Relaxed structures: Sn3Ge12Si

One point defect at a time was put into Sn3Ge12Si: Ge vacancy (site 3 of 12); Ge-on-Sn antisite (next to 4 Ge). The perfect cell has 32 atoms. Its lattice was held, and the atoms relaxed.

Sn3Ge12Si (Pm), relaxed in r2SCAN (VASP):
{"group": "Pm", "cell": {"a": 7.139, "b": 4.12, "c": 13.507, "beta": 90.04}, "sites": [["Ge", "1a", 0.3289, 0, 0.1575], ["Ge", "1a", 0.3293, 0, 0.3427], ["Ge", "1a", 0.6849, 0, 0.6625], ["Ge", "1a", 0.9855, 0, 0.9156], ["Ge", "1a", 0.9956, 0, 0.0981], ["Ge", "1a", 0.9968, 0, 0.4035], ["Ge", "1a", 0.997, 0, 0.5864], ["Ge", "1b", 0.1524, 0.5, 0.6461], ["Ge", "1b", 0.5009, 0.5, 0.1042], ["Ge", "1b", 0.501, 0.5, 0.3966], ["Ge", "1b", 0.8343, 0.5, 0.1595], ["Ge", "1b", 0.8351, 0.5, 0.3431], ["Si", "1a", 0.6854, 0, 0.8422], ["Sn", "1b", 0.1531, 0.5, 0.841], ["Sn", "1b", 0.5041, 0.5, 0.5914], ["Sn", "1b", 0.5158, 0.5, 0.9097]]}

Sn3Ge12Si (Pm), relaxed in PBEsol (GPAW):
{"group": "Pm", "cell": {"a": 7.131, "b": 4.122, "c": 13.494, "beta": 90.04}, "sites": [["Ge", "1a", 0.1527, 0, 0.6462], ["Ge", "1a", 0.5009, 0, 0.1042], ["Ge", "1a", 0.501, 0, 0.3967], ["Ge", "1a", 0.8346, 0, 0.1593], ["Ge", "1a", 0.8353, 0, 0.3432], ["Ge", "1b", 0.3291, 0.5, 0.1574], ["Ge", "1b", 0.3295, 0.5, 0.3428], ["Ge", "1b", 0.684, 0.5, 0.6621], ["Ge", "1b", 0.9862, 0.5, 0.9156], ["Ge", "1b", 0.9958, 0.5, 0.0982], ["Ge", "1b", 0.997, 0.5, 0.4034], ["Ge", "1b", 0.9971, 0.5, 0.5865], ["Si", "1b", 0.6843, 0.5, 0.8423], ["Sn", "1a", 0.1532, 0, 0.8409], ["Sn", "1a", 0.5039, 0, 0.5914], ["Sn", "1a", 0.5154, 0, 0.9097]]}

A neutral Ge vacancy (site 3 of 12) in Sn3Ge12Si (Pm), 32-atom cell, relaxed in r2SCAN (VASP):
31
Lattice="0 -8.2399 0 7.1393 -4.12 0.0023 0.0044 4.12 13.5068" pbc="T T T"
Ge 7.018 -8.24 1.131
Ge 3.507 -6.162 1.325
Ge 3.507 -2.078 1.325
Ge 0.026 0 1.265
Ge 4.693 -8.24 2.089
Ge 1.115 -6.128 2.07
Ge 4.763 -4.12 2.087
Ge 1.115 -2.112 2.07
Ge 4.765 -8.24 4.609
Ge 1.158 -6.148 4.601
Ge 4.775 -4.12 4.586
Ge 1.158 -2.092 4.601
Ge 3.558 -6.169 5.374
Ge 3.558 -2.071 5.374
Ge 0.015 0 5.402
Ge 7.13 -8.24 5.511
Ge 0.032 0 7.885
Ge 7.133 -8.24 8.023
Sn 3.592 -6.168 8.029
Sn 3.592 -2.072 8.029
Ge 6.098 -6.132 8.878
Ge 6.098 -2.107 8.878
Ge 2.247 -4.12 9.014
Ge 2.254 0 8.967
Si 2.3 -4.12 11.442
Si 1.928 0 11.377
Sn 6.376 -5.763 11.602
Sn 6.376 -2.477 11.602
Sn 3.549 -6.266 12.173
Sn 3.549 -1.974 12.173
Ge 0.071 -4.12 12.288

A neutral Ge vacancy (site 3 of 12) in Sn3Ge12Si (Pm), 32-atom cell, relaxed in PBEsol (GPAW):
31
Lattice="0 -8.2434 0 7.1313 -4.1217 0.0023 0.0044 4.1217 13.4937" pbc="T T T"
Ge 7.021 -8.243 1.036
Ge 3.511 -6.168 1.318
Ge 3.511 -2.076 1.318
Ge 0.031 0 1.262
Ge 1.113 -6.119 2.049
Ge 1.113 -2.124 2.049
Ge 4.712 -8.243 2.065
Ge 4.761 -4.122 2.081
Ge 4.767 -8.243 4.594
Ge 1.155 -6.148 4.589
Ge 4.765 -4.122 4.587
Ge 1.155 -2.096 4.589
Ge 3.553 -6.177 5.372
Ge 3.553 -2.066 5.372
Ge 0.014 0 5.39
Ge 7.122 -8.243 5.51
Ge 0.027 0 7.882
Ge 7.117 -8.243 8.026
Sn 3.58 -6.177 8.03
Sn 3.58 -2.067 8.03
Ge 6.082 -6.134 8.887
Ge 6.082 -2.109 8.887
Ge 2.246 -4.122 9.011
Ge 2.243 0 8.99
Si 2.312 -4.122 11.448
Si 1.875 0 11.415
Sn 6.382 -5.745 11.611
Sn 6.382 -2.499 11.611
Sn 3.554 -6.284 12.154
Sn 3.554 -1.959 12.154
Ge 0.062 -4.122 12.268

A neutral Ge-on-Sn antisite (next to 4 Ge) in Sn3Ge12Si (Pm), 32-atom cell, relaxed in r2SCAN (VASP):
32
Lattice="0 -8.2399 0 7.1393 -4.12 0.0023 0.0044 4.12 13.5068" pbc="T T T"
Ge 0.036 -4.125 1.324
Ge 0.036 0.006 1.324
Ge 3.561 -6.18 1.385
Ge 3.568 -2.06 1.439
Ge 4.789 -8.225 2.148
Ge 4.789 -4.135 2.148
Ge 1.199 -6.18 2.175
Ge 1.181 -2.06 2.156
Ge 1.172 -2.06 4.637
Ge 4.777 -8.223 4.661
Ge 1.19 -6.18 4.665
Ge 4.777 -4.137 4.661
Ge 3.562 -2.06 5.357
Ge 3.556 -6.18 5.49
Ge 0.016 -4.122 5.453
Ge 0.016 0.002 5.453
Ge 0.017 -4.122 7.918
Ge 0.017 0.002 7.918
Ge 3.534 -6.18 7.996
Sn 3.545 -2.06 7.986
Ge 5.955 -6.18 8.689
Ge 6.053 -2.06 8.723
Ge 2.302 -4.197 8.893
Ge 2.302 0.077 8.893
Sn 6.039 -6.18 11.333
Si 2.266 -4.142 11.344
Si 2.266 0.022 11.344
Sn 6.056 -2.06 11.358
Sn 3.472 -6.18 12.316
Ge 0.121 -4.112 12.349
Sn 3.456 -2.06 12.254
Ge 0.121 -0.008 12.349

A neutral Ge-on-Sn antisite (next to 4 Ge) in Sn3Ge12Si (Pm), 32-atom cell, relaxed in PBEsol (GPAW):
32
Lattice="0 -8.2434 0 7.1313 -4.1217 0.0023 0.0044 4.1217 13.4937" pbc="T T T"
Ge 0.032 -4.128 1.323
Ge 0.032 0.006 1.323
Ge 3.555 -6.183 1.379
Ge 3.563 -2.061 1.439
Ge 4.782 -8.227 2.143
Ge 4.782 -4.138 2.143
Ge 1.194 -6.183 2.173
Ge 1.175 -2.061 2.151
Ge 1.169 -2.061 4.634
Ge 4.77 -8.226 4.657
Ge 1.189 -6.183 4.664
Ge 4.77 -4.139 4.657
Ge 0.016 -4.123 5.446
Ge 3.558 -2.061 5.351
Ge 0.016 0.001 5.446
Ge 3.553 -6.183 5.485
Ge 0.018 -4.122 7.914
Ge 0.018 0.001 7.914
Ge 3.535 -6.183 7.989
Sn 3.541 -2.061 7.979
Ge 5.95 -6.183 8.683
Ge 6.045 -2.061 8.716
Ge 2.304 -4.198 8.881
Ge 2.304 0.077 8.881
Sn 6.03 -6.183 11.322
Si 2.27 -4.144 11.334
Sn 6.048 -2.061 11.347
Si 2.27 0.023 11.334
Sn 3.453 -2.061 12.239
Sn 3.47 -6.183 12.307
Ge 0.116 -4.113 12.336
Ge 0.116 -0.009 12.336
